Relaxed structures: Cd2Hg4S3Se3

Biaxial strain was applied to Cd2Hg4S3Se3 in the (0001) plane. Positive strain is tensile. Indices refer to the conventional cell of the ordered crystal (P3m1). The atoms and the rest of the lattice relaxed, so that the only stress is the imposed one.

Cd2Hg4S3Se3 (P3m1), relaxed in r2SCAN (VASP):
{"group": "P3m1", "cell": {"a": 4.278, "c": 20.938}, "sites": [["Cd", "1b", "1/3", "2/3", 0.1691], ["Cd", "1b", "1/3", "2/3", 0.8369], ["Hg", "1a", 0, 0, 0.5037], ["Hg", "1a", 0, 0, 0.9968], ["Hg", "1c", "2/3", "1/3", 0.3287], ["Hg", "1c", "2/3", "1/3", 0.6645], ["S", "1a", 0, 0, 0.6263], ["S", "1b", "1/3", "2/3", 0.2909], ["S", "1b", "1/3", "2/3", 0.9586], ["Se", "1a", 0, 0, 0.1249], ["Se", "1c", "2/3", "1/3", 0.4568], ["Se", "1c", "2/3", "1/3", 0.7926]]}

Cd2Hg4S3Se3 (P3m1), +1.2% biaxial strain in the (0001) plane, relaxed in r2SCAN (VASP):
{"group": "P3m1", "cell": {"a": 4.329, "c": 20.711}, "sites": [["Cd", "1b", "1/3", "2/3", 0.1682], ["Cd", "1b", "1/3", "2/3", 0.8362], ["Hg", "1a", 0, 0, 0.5026], ["Hg", "1a", 0, 0, 0.996], ["Hg", "1c", "2/3", "1/3", 0.3277], ["Hg", "1c", "2/3", "1/3", 0.6637], ["S", "1a", 0, 0, 0.6271], ["S", "1b", "1/3", "2/3", 0.2917], ["S", "1b", "1/3", "2/3", 0.9595], ["Se", "1a", 0, 0, 0.1259], ["Se", "1c", "2/3", "1/3", 0.4576], ["Se", "1c", "2/3", "1/3", 0.7936]]}

Cd2Hg4S3Se3 (P3m1), +1.2% biaxial strain in the (0001) plane, relaxed in PBEsol (Quantum ESPRESSO):
{"group": "P3m1", "cell": {"a": 4.29, "c": 20.54}, "sites": [["Cd", "1b", "1/3", "2/3", 0.1685], ["Cd", "1b", "1/3", "2/3", 0.8363], ["Hg", "1a", 0, 0, 0.5027], ["Hg", "1a", 0, 0, 0.9958], ["Hg", "1c", "2/3", "1/3", 0.3277], ["Hg", "1c", "2/3", "1/3", 0.6635], ["S", "1a", 0, 0, 0.6271], ["S", "1b", "1/3", "2/3", 0.292], ["S", "1b", "1/3", "2/3", 0.9597], ["Se", "1a", 0, 0, 0.1258], ["Se", "1c", "2/3", "1/3", 0.4576], ["Se", "1c", "2/3", "1/3", 0.7933]]}

Cd2Hg4S3Se3 (P3m1), +2.4% biaxial strain in the (0001) plane, relaxed in r2SCAN (VASP):
{"group": "P3m1", "cell": {"a": 4.38, "c": 20.49}, "sites": [["Cd", "1b", "1/3", "2/3", 0.1674], ["Cd", "1b", "1/3", "2/3", 0.8354], ["Hg", "1a", 0, 0, 0.5016], ["Hg", "1a", 0, 0, 0.9953], ["Hg", "1c", "2/3", "1/3", 0.3269], ["Hg", "1c", "2/3", "1/3", 0.663], ["S", "1a", 0, 0, 0.6278], ["S", "1b", "1/3", "2/3", 0.2924], ["S", "1b", "1/3", "2/3", 0.9603], ["Se", "1a", 0, 0, 0.1269], ["Se", "1c", "2/3", "1/3", 0.4585], ["Se", "1c", "2/3", "1/3", 0.7945]]}

Cd2Hg4S3Se3 (P3m1), +2.4% biaxial strain in the (0001) plane, relaxed in PBEsol (Quantum ESPRESSO):
{"group": "P3m1", "cell": {"a": 4.341, "c": 20.325}, "sites": [["Cd", "1b", "1/3", "2/3", 0.1678], ["Cd", "1b", "1/3", "2/3", 0.8356], ["Hg", "1a", 0, 0, 0.5017], ["Hg", "1a", 0, 0, 0.9951], ["Hg", "1c", "2/3", "1/3", 0.3268], ["Hg", "1c", "2/3", "1/3", 0.6628], ["S", "1a", 0, 0, 0.6278], ["S", "1b", "1/3", "2/3", 0.2927], ["S", "1b", "1/3", "2/3", 0.9604], ["Se", "1a", 0, 0, 0.1267], ["Se", "1c", "2/3", "1/3", 0.4584], ["Se", "1c", "2/3", "1/3", 0.7942]]}

Cd2Hg4S3Se3 (P3m1), +3.6% biaxial strain in the (0001) plane, relaxed in r2SCAN (VASP):
{"group": "P3m1", "cell": {"a": 4.432, "c": 20.274}, "sites": [["Cd", "1b", "1/3", "2/3", 0.1667], ["Cd", "1b", "1/3", "2/3", 0.8346], ["Hg", "1a", 0, 0, 0.5006], ["Hg", "1a", 0, 0, 0.9947], ["Hg", "1c", "2/3", "1/3", 0.3263], ["Hg", "1c", "2/3", "1/3", 0.6623], ["S", "1a", 0, 0, 0.6284], ["S", "1b", "1/3", "2/3", 0.293], ["S", "1b", "1/3", "2/3", 0.961], ["Se", "1a", 0, 0, 0.1277], ["Se", "1c", "2/3", "1/3", 0.4593], ["Se", "1c", "2/3", "1/3", 0.7954]]}

Cd2Hg4S3Se3 (P3m1), +3.6% biaxial strain in the (0001) plane, relaxed in PBEsol (Quantum ESPRESSO):
{"group": "P3m1", "cell": {"a": 4.392, "c": 20.115}, "sites": [["Cd", "1b", "1/3", "2/3", 0.167], ["Cd", "1b", "1/3", "2/3", 0.8348], ["Hg", "1a", 0, 0, 0.5007], ["Hg", "1a", 0, 0, 0.9945], ["Hg", "1c", "2/3", "1/3", 0.3262], ["Hg", "1c", "2/3", "1/3", 0.6621], ["S", "1a", 0, 0, 0.6284], ["S", "1b", "1/3", "2/3", 0.2933], ["S", "1b", "1/3", "2/3", 0.9611], ["Se", "1a", 0, 0, 0.1275], ["Se", "1c", "2/3", "1/3", 0.4592], ["Se", "1c", "2/3", "1/3", 0.7951]]}

Cd2Hg4S3Se3 (P3m1), +3.6% biaxial strain in the (0001) plane, other dimensions held, relaxed in r2SCAN (VASP):
{"group": "P3m1", "cell": {"a": 4.432, "c": 20.938}, "sites": [["Cd", "1b", "1/3", "2/3", 0.1678], ["Cd", "1b", "1/3", "2/3", 0.8357], ["Hg", "1a", 0, 0, 0.5021], ["Hg", "1a", 0, 0, 0.9962], ["Hg", "1c", "2/3", "1/3", 0.3279], ["Hg", "1c", "2/3", "1/3", 0.6638], ["S", "1a", 0, 0, 0.6269], ["S", "1b", "1/3", "2/3", 0.2916], ["S", "1b", "1/3", "2/3", 0.9593], ["Se", "1a", 0, 0, 0.1264], ["Se", "1c", "2/3", "1/3", 0.4582], ["Se", "1c", "2/3", "1/3", 0.794]]}

Cd2Hg4S3Se3 (P3m1), +3.6% biaxial strain in the (0001) plane, other dimensions held, relaxed in PBEsol (Quantum ESPRESSO):
{"group": "P3m1", "cell": {"a": 4.392, "c": 20.762}, "sites": [["Cd", "1b", "1/3", "2/3", 0.1681], ["Cd", "1b", "1/3", "2/3", 0.8359], ["Hg", "1a", 0, 0, 0.5022], ["Hg", "1a", 0, 0, 0.9959], ["Hg", "1c", "2/3", "1/3", 0.3279], ["Hg", "1c", "2/3", "1/3", 0.6636], ["S", "1a", 0, 0, 0.6269], ["S", "1b", "1/3", "2/3", 0.2918], ["S", "1b", "1/3", "2/3", 0.9596], ["Se", "1a", 0, 0, 0.1262], ["Se", "1c", "2/3", "1/3", 0.4582], ["Se", "1c", "2/3", "1/3", 0.7937]]}
